Relaxed structures: Nb3Al2

Films of Nb3Al2 with (100) faces were cut to different thicknesses. Each has the bulk's composition, and bare surfaces. The in-plane lattice was held at the bulk's, and all atoms relaxed.

The (100) surface of Nb3Al2 (P4/mbm), 7.0 Å film, relaxed in r2SCAN:
10
Lattice="6.9991 0 0 0 3.4929 0 0 0 18.9106" pbc="T T F"
Al 2.717 0 6.607
Nb 4.972 1.746 6.747
Nb 6.882 0 7.748
Al 4.275 0 8.638
Nb 2.15 1.746 8.796
Nb 5.65 1.746 10.115
Al 0.776 0 10.273
Nb 3.383 0 11.162
Nb 1.473 1.746 12.164
Al 6.216 0 12.303

The (100) surface of Nb3Al2 (P4/mbm), 7.0 Å film, relaxed in PBEsol:
10
Lattice="6.9596 0 0 0 3.4687 0 0 0 18.9106" pbc="T T F"
Al 2.694 0 6.593
Nb 4.974 1.734 6.776
Nb 6.852 0 7.765
Al 4.239 0 8.637
Nb 2.121 1.734 8.796
Nb 5.601 1.734 10.114
Al 0.759 0 10.273
Nb 3.372 0 11.146
Nb 1.494 1.734 12.134
Al 6.173 0 12.317

The (100) surface of Nb3Al2 (P4/mbm), 10.4 Å film, relaxed in r2SCAN:
15
Lattice="6.9991 0 0 0 3.4929 0 0 0 22.392" pbc="T T F"
Al 2.8 0 6.581
Nb 5.075 1.746 6.723
Nb 6.967 0 7.739
Al 4.327 0 8.606
Nb 2.222 1.746 8.776
Nb 5.741 1.746 10.007
Al 0.888 0 10.293
Nb 3.5 0 11.196
Al 6.111 0 12.099
Nb 1.258 1.746 12.385
Nb 4.777 1.746 13.616
Al 2.672 0 13.786
Nb 0.032 0 14.653
Nb 1.924 1.746 15.669
Al 4.199 0 15.811

The (100) surface of Nb3Al2 (P4/mbm), 10.4 Å film, relaxed in PBEsol:
15
Lattice="6.9596 0 0 0 3.4687 0 0 0 22.392" pbc="T T F"
Al 2.79 0 6.569
Nb 5.085 1.734 6.767
Nb 6.941 0 7.761
Al 4.292 0 8.622
Nb 2.189 1.734 8.768
Nb 5.7 1.734 10.017
Al 0.885 0 10.297
Nb 3.48 0 11.196
Al 6.075 0 12.095
Nb 1.259 1.734 12.375
Nb 4.77 1.734 13.624
Al 2.667 0 13.77
Nb 0.019 0 14.631
Nb 1.874 1.734 15.625
Al 4.17 0 15.823

The (100) surface of Nb3Al2 (P4/mbm), 13.9 Å film, relaxed in r2SCAN:
20
Lattice="6.9991 0 0 0 3.4929 0 0 0 25.8733" pbc="T T F"
Al 2.756 0 6.578
Nb 5.031 1.746 6.711
Nb 6.92 0 7.729
Al 4.289 0 8.598
Nb 2.199 1.746 8.794
Nb 5.711 1.746 9.98
Al 0.853 0 10.289
Nb 3.46 0 11.189
Al 6.084 0 12.073
Nb 1.192 1.746 12.383
Nb 4.691 1.746 13.49
Al 2.584 0 13.801
Nb 6.96 0 14.684
Al 4.352 0 15.584
Nb 2.211 1.746 15.893
Nb 5.699 1.746 17.079
Al 0.789 0 17.275
Nb 3.421 0 18.145
Nb 1.531 1.746 19.163
Al 6.256 0 19.295

The (100) surface of Nb3Al2 (P4/mbm), 13.9 Å film, relaxed in PBEsol:
20
Lattice="6.9596 0 0 0 3.4687 0 0 0 25.8733" pbc="T T F"
Al 2.743 0 6.575
Nb 5.04 1.734 6.761
Nb 6.894 0 7.758
Al 4.252 0 8.621
Nb 2.163 1.734 8.793
Nb 5.666 1.734 10
Al 0.846 0 10.301
Nb 3.44 0 11.198
Al 6.046 0 12.081
Nb 1.187 1.734 12.381
Nb 4.667 1.734 13.492
Al 2.567 0 13.792
Nb 6.92 0 14.675
Al 4.326 0 15.572
Nb 2.186 1.734 15.873
Nb 5.643 1.734 17.08
Al 0.772 0 17.252
Nb 3.414 0 18.115
Nb 1.56 1.734 19.112
Al 6.223 0 19.298

The (100) surface of Nb3Al2 (P4/mbm), 17.4 Å film, relaxed in r2SCAN:
25
Lattice="6.9991 0 0 0 3.4929 0 0 0 29.3547" pbc="T T F"
Al 2.8 0 6.571
Nb 5.074 1.746 6.701
Nb 6.965 0 7.722
Al 4.332 0 8.589
Nb 2.24 1.746 8.783
Nb 5.752 1.746 9.971
Al 0.897 0 10.283
Nb 3.506 0 11.181
Al 6.127 0 12.063
Nb 1.227 1.746 12.385
Nb 4.727 1.746 13.466
Al 2.62 0 13.794
Nb 0 0 14.677
Al 4.379 0 15.56
Nb 2.272 1.746 15.889
Nb 5.772 1.746 16.97
Al 0.872 0 17.292
Nb 3.493 0 18.173
Al 6.102 0 19.072
Nb 1.247 1.746 19.383
Nb 4.759 1.746 20.572
Al 2.667 0 20.766
Nb 0.035 0 21.633
Nb 1.925 1.746 22.654
Al 4.199 0 22.783

The (100) surface of Nb3Al2 (P4/mbm), 17.4 Å film, relaxed in PBEsol:
25
Lattice="6.9596 0 0 0 3.4687 0 0 0 29.3547" pbc="T T F"
Al 2.787 0 6.579
Nb 5.084 1.734 6.761
Nb 6.939 0 7.762
Al 4.297 0 8.621
Nb 2.207 1.734 8.795
Nb 5.709 1.734 10
Al 0.892 0 10.307
Nb 3.487 0 11.199
Al 6.089 0 12.08
Nb 1.219 1.734 12.397
Nb 4.703 1.734 13.477
Al 2.604 0 13.795
Nb 0 0 14.677
Al 4.355 0 15.56
Nb 2.257 1.734 15.878
Nb 5.741 1.734 16.958
Al 0.871 0 17.275
Nb 3.473 0 18.156
Al 6.068 0 19.048
Nb 1.25 1.734 19.355
Nb 4.753 1.734 20.559
Al 2.663 0 20.733
Nb 0.021 0 21.592
Nb 1.875 1.734 22.594
Al 4.173 0 22.776
